Relaxed structures: URhSn

In URhSn, every Sn atom was replaced by Al, Ga or In. Each began in the structure of URhSn, and the atoms and the lattice relaxed within its symmetry.

URhSn (P-62m), spin-polarized, relaxed in N12 (VASP):
{"group": "P-62m", "cell": {"a": 7.283, "c": 4.043}, "sites": [["Rh", "1b", 0, 0, 0.5], ["Rh", "2c", "1/3", "2/3", 0], ["Sn", "3f", 0, 0.2504, 0], ["U", "3g", 0, 0.5785, 0.5]]}

URhSn (P-62m), spin-polarized, relaxed in r2SCAN (our DFT code):
{"group": "P-62m", "cell": {"a": 7.389, "c": 4.062}, "sites": [["Rh", "1b", 0, 0, 0.5], ["Rh", "2c", "1/3", "2/3", 0], ["Sn", "3f", 0, 0.2481, 0], ["U", "3g", 0, 0.5751, 0.5]]}

URhAl (P-62m), spin-polarized, relaxed in N12 (VASP):
{"group": "P-62m", "cell": {"a": 6.808, "c": 4.13}, "sites": [["Al", "3f", 0, 0.2336, 0], ["Rh", "1b", 0, 0, 0.5], ["Rh", "2c", "1/3", "2/3", 0], ["U", "3g", 0, 0.5742, 0.5]]}

URhGa (P-62m), spin-polarized, relaxed in N12 (VASP):
{"group": "P-62m", "cell": {"a": 6.807, "c": 4.078}, "sites": [["Ga", "3f", 0, 0.238, 0], ["Rh", "1b", 0, 0, 0.5], ["Rh", "2c", "1/3", "2/3", 0], ["U", "3g", 0, 0.576, 0.5]]}

URhGa (P-62m), spin-polarized, relaxed in r2SCAN (our DFT code) (doubtful):
{"group": "P-62m", "cell": {"a": 6.864, "c": 4.106}, "sites": [["Ga", "3f", 0, 0.2351, 0], ["Rh", "1b", 0, 0, 0.5], ["Rh", "2c", "1/3", "2/3", 0], ["U", "3g", 0, 0.5722, 0.5]]}

URhIn (P-62m), spin-polarized, relaxed in PBEsol (our DFT code):
{"group": "P-62m", "cell": {"a": 7.117, "c": 4.112}, "sites": [["In", "3f", 0, 0.2468, 0], ["Rh", "1b", 0, 0, 0.5], ["Rh", "2c", "1/3", "2/3", 0], ["U", "3g", 0, 0.5814, 0.5]]}

URhIn (P-62m), spin-polarized, relaxed in N12 (VASP):
{"group": "P-62m", "cell": {"a": 7.229, "c": 4.101}, "sites": [["In", "3f", 0, 0.2473, 0], ["Rh", "1b", 0, 0, 0.5], ["Rh", "2c", "1/3", "2/3", 0], ["U", "3g", 0, 0.5823, 0.5]]}
